Relaxed structures: Sr2LaF8

Films of Sr2LaF8 with (001) faces were cut to different thicknesses. Each has the bulk's composition, and bare surfaces. Indices refer to the conventional cell of the ordered crystal (Immm). The in-plane lattice was held at the bulk's, and all atoms relaxed.

Sr2LaF8 (Immm), relaxed in PBEsol:
{"group": "Immm", "cell": {"a": 4.048, "b": 6.118, "c": 12.106}, "sites": [["F", "4h", 0, 0.1807, 0.5], ["F", "4j", 0, 0.5, 0.3827], ["F", "8l", 0, 0.2616, 0.1586], ["La", "2a", 0, 0, 0], ["Sr", "4i", 0, 0, 0.3176]]}

The (001) surface of Sr2LaF8 (Immm), 6.1 Å film, relaxed in r2SCAN:
11
Lattice="6.143 0 0 0 4.0714 0 0 0 17.4194" pbc="T T F"
Sr 0 0 6.706
F 1.358 2.036 6.801
F 4.785 2.036 6.801
F 3.072 0 7.196
F 1.222 0 8.71
F 4.921 0 8.71
La 3.072 2.036 8.71
F 3.072 0 10.224
F 1.358 2.036 10.618
F 4.785 2.036 10.618
Sr 0 0 10.714

The (001) surface of Sr2LaF8 (Immm), 6.1 Å film, relaxed in PBEsol:
11
Lattice="6.1176 0 0 0 4.0475 0 0 0 17.4194" pbc="T T F"
Sr 0 0 6.716
F 1.355 2.024 6.802
F 4.762 2.024 6.802
F 3.059 0 7.239
F 1.199 0 8.71
F 4.918 0 8.71
La 3.059 2.024 8.71
F 3.059 0 10.18
F 1.355 2.024 10.617
F 4.762 2.024 10.617
Sr 0 0 10.704

The (001) surface of Sr2LaF8 (Immm), 12.1 Å film, relaxed in r2SCAN:
22
Lattice="6.143 0 0 0 4.0714 0 0 0 23.4747" pbc="T T F"
Sr 0 0 6.751
F 1.361 2.036 6.793
F 4.782 2.036 6.793
F 3.072 0 7.248
La 3.072 2.036 8.621
F 1.18 0 8.785
F 4.963 0 8.785
F 3.072 0 10.253
F 1.458 2.036 10.597
F 4.685 2.036 10.597
Sr 0 0 10.971
Sr 3.072 2.036 12.503
F 1.614 0 12.878
F 4.53 0 12.878
F 0 2.036 13.222
F 1.891 2.036 14.689
F 4.252 2.036 14.689
La 0 0 14.854
F 0 2.036 16.226
F 1.71 0 16.682
F 4.433 0 16.682
Sr 3.072 2.036 16.724

The (001) surface of Sr2LaF8 (Immm), 12.1 Å film, relaxed in PBEsol:
22
Lattice="6.1176 0 0 0 4.0475 0 0 0 23.4747" pbc="T T F"
Sr 0 0 6.766
F 1.357 2.024 6.803
F 4.761 2.024 6.803
F 3.059 0 7.274
La 3.059 2.024 8.611
F 1.15 0 8.797
F 4.968 0 8.797
F 3.059 0 10.154
F 1.46 2.024 10.613
F 4.657 2.024 10.613
Sr 0 0 10.972
Sr 3.059 2.024 12.503
F 1.599 0 12.862
F 4.519 0 12.862
F 0 2.024 13.321
F 1.909 2.024 14.678
F 4.209 2.024 14.678
La 0 0 14.864
F 0 2.024 16.201
F 1.702 0 16.671
F 4.415 0 16.671
Sr 3.059 2.024 16.708

The (001) surface of Sr2LaF8 (Immm), 18.2 Å film, relaxed in r2SCAN:
33
Lattice="6.143 0 0 0 4.0714 0 0 0 29.5301" pbc="T T F"
Sr 0 0 6.737
F 1.361 2.036 6.781
F 4.782 2.036 6.781
F 3.072 0 7.218
La 3.072 2.036 8.604
F 1.196 0 8.761
F 4.947 0 8.761
F 3.072 0 10.263
F 1.45 2.036 10.597
F 4.693 2.036 10.597
Sr 0 0 10.916
Sr 3.072 2.036 12.492
F 1.608 0 12.855
F 4.535 0 12.855
F 0 2.036 13.339
La 0 0 14.765
F 1.987 2.036 14.765
F 4.156 2.036 14.765
F 0 2.036 16.191
F 1.608 0 16.675
F 4.535 0 16.675
Sr 3.072 2.036 17.038
Sr 0 0 18.614
F 1.45 2.036 18.933
F 4.693 2.036 18.933
F 3.072 0 19.267
F 1.196 0 20.769
F 4.947 0 20.769
La 3.072 2.036 20.926
F 3.072 0 22.312
F 1.361 2.036 22.749
F 4.782 2.036 22.749
Sr 0 0 22.793

The (001) surface of Sr2LaF8 (Immm), 18.2 Å film, relaxed in PBEsol:
33
Lattice="6.1176 0 0 0 4.0475 0 0 0 29.5301" pbc="T T F"
Sr 0 0 6.766
F 1.357 2.024 6.806
F 4.761 2.024 6.806
F 3.059 0 7.266
La 3.059 2.024 8.613
F 1.161 0 8.788
F 4.957 0 8.788
F 3.059 0 10.174
F 1.458 2.024 10.625
F 4.66 2.024 10.625
Sr 0 0 10.938
Sr 3.059 2.024 12.519
F 1.601 0 12.855
F 4.517 0 12.855
F 0 2.024 13.362
La 0 0 14.765
F 1.976 2.024 14.765
F 4.142 2.024 14.765
F 0 2.024 16.169
F 1.601 0 16.675
F 4.517 0 16.675
Sr 3.059 2.024 17.011
Sr 0 0 18.592
F 1.458 2.024 18.906
F 4.66 2.024 18.906
F 3.059 0 19.356
F 1.161 0 20.742
F 4.957 0 20.742
La 3.059 2.024 20.917
F 3.059 0 22.264
F 1.357 2.024 22.724
F 4.761 2.024 22.724
Sr 0 0 22.765
